Relaxed structures: Mo4SeTe7

A uniaxial stress strained Mo4SeTe7 along [100]. Positive strain is tensile. Indices refer to the conventional cell of the ordered crystal (Pm). The atoms and the rest of the lattice relaxed, so that the only stress is the imposed one.

Mo4SeTe7 (Pm), relaxed in PBE+D3(BJ) (GPAW):
{"group": "Pm", "cell": {"a": 6.314, "b": 3.425, "c": 13.17, "beta": 96.13}, "sites": [["Mo", "1a", 0.1945, 0, 0.0145], ["Mo", "1a", 0.6689, 0, 0.4916], ["Mo", "1b", 0.3053, 0.5, 0.5033], ["Mo", "1b", 0.831, 0.5, 0.9969], ["Se", "1b", 0.1156, 0.5, 0.146], ["Te", "1a", 0.0311, 0, 0.3855], ["Te", "1a", 0.4413, 0, 0.6541], ["Te", "1a", 0.6106, 0, 0.1151], ["Te", "1a", 0.9071, 0, 0.8475], ["Te", "1b", 0.4179, 0.5, 0.897], ["Te", "1b", 0.5332, 0.5, 0.3418], ["Te", "1b", 0.9434, 0.5, 0.6068]]}

Mo4SeTe7 (Pm), -0.5% uniaxial strain along [100], relaxed in PBE+D3(BJ) (GPAW):
{"group": "Pm", "cell": {"a": 6.281, "b": 3.43, "c": 13.194, "beta": 96.0}, "sites": [["Mo", "1a", 0.1943, 0, 0.0147], ["Mo", "1a", 0.6685, 0, 0.4913], ["Mo", "1b", 0.3057, 0.5, 0.5035], ["Mo", "1b", 0.8312, 0.5, 0.9968], ["Se", "1b", 0.1157, 0.5, 0.146], ["Te", "1a", 0.032, 0, 0.3854], ["Te", "1a", 0.4404, 0, 0.654], ["Te", "1a", 0.6108, 0, 0.1153], ["Te", "1a", 0.9073, 0, 0.8476], ["Te", "1b", 0.4178, 0.5, 0.8969], ["Te", "1b", 0.534, 0.5, 0.3418], ["Te", "1b", 0.9424, 0.5, 0.6069]]}

Mo4SeTe7 (Pm), +0.5% uniaxial strain along [100], relaxed in PBE+D3(BJ) (GPAW):
{"group": "Pm", "cell": {"a": 6.344, "b": 3.418, "c": 13.15, "beta": 96.32}, "sites": [["Mo", "1a", 0.1946, 0, 0.0144], ["Mo", "1a", 0.6695, 0, 0.4918], ["Mo", "1b", 0.3051, 0.5, 0.5031], ["Mo", "1b", 0.8306, 0.5, 0.997], ["Se", "1b", 0.1156, 0.5, 0.146], ["Te", "1a", 0.0301, 0, 0.3854], ["Te", "1a", 0.4426, 0, 0.6541], ["Te", "1a", 0.6107, 0, 0.1151], ["Te", "1a", 0.9067, 0, 0.8474], ["Te", "1b", 0.4176, 0.5, 0.897], ["Te", "1b", 0.5322, 0.5, 0.3419], ["Te", "1b", 0.9448, 0.5, 0.6068]]}

Mo4SeTe7 (Pm), +1% uniaxial strain along [100], relaxed in PBE+D3(BJ) (GPAW):
{"group": "Pm", "cell": {"a": 6.376, "b": 3.412, "c": 13.131, "beta": 96.47}, "sites": [["Mo", "1a", 0.1947, 0, 0.0142], ["Mo", "1a", 0.67, 0, 0.4921], ["Mo", "1b", 0.3047, 0.5, 0.503], ["Mo", "1b", 0.8303, 0.5, 0.9971], ["Se", "1b", 0.1156, 0.5, 0.146], ["Te", "1a", 0.0292, 0, 0.3854], ["Te", "1a", 0.4436, 0, 0.6541], ["Te", "1a", 0.6106, 0, 0.115], ["Te", "1a", 0.9064, 0, 0.8473], ["Te", "1b", 0.4176, 0.5, 0.8971], ["Te", "1b", 0.5313, 0.5, 0.3419], ["Te", "1b", 0.9459, 0.5, 0.6068]]}

Mo4SeTe7 (Pm), +1% uniaxial strain along [100], other dimensions held, relaxed in PBE+D3(BJ) (GPAW):
{"group": "Pm", "cell": {"a": 6.376, "b": 3.423, "c": 13.176, "beta": 96.23}, "sites": [["Mo", "1a", 0.1949, 0, 0.0142], ["Mo", "1a", 0.6693, 0, 0.4919], ["Mo", "1b", 0.3046, 0.5, 0.5031], ["Mo", "1b", 0.831, 0.5, 0.9972], ["Se", "1b", 0.1155, 0.5, 0.1454], ["Te", "1a", 0.0301, 0, 0.3859], ["Te", "1a", 0.442, 0, 0.6535], ["Te", "1a", 0.6103, 0, 0.1147], ["Te", "1a", 0.9075, 0, 0.848], ["Te", "1b", 0.4188, 0.5, 0.8976], ["Te", "1b", 0.5321, 0.5, 0.3424], ["Te", "1b", 0.9441, 0.5, 0.6062]]}
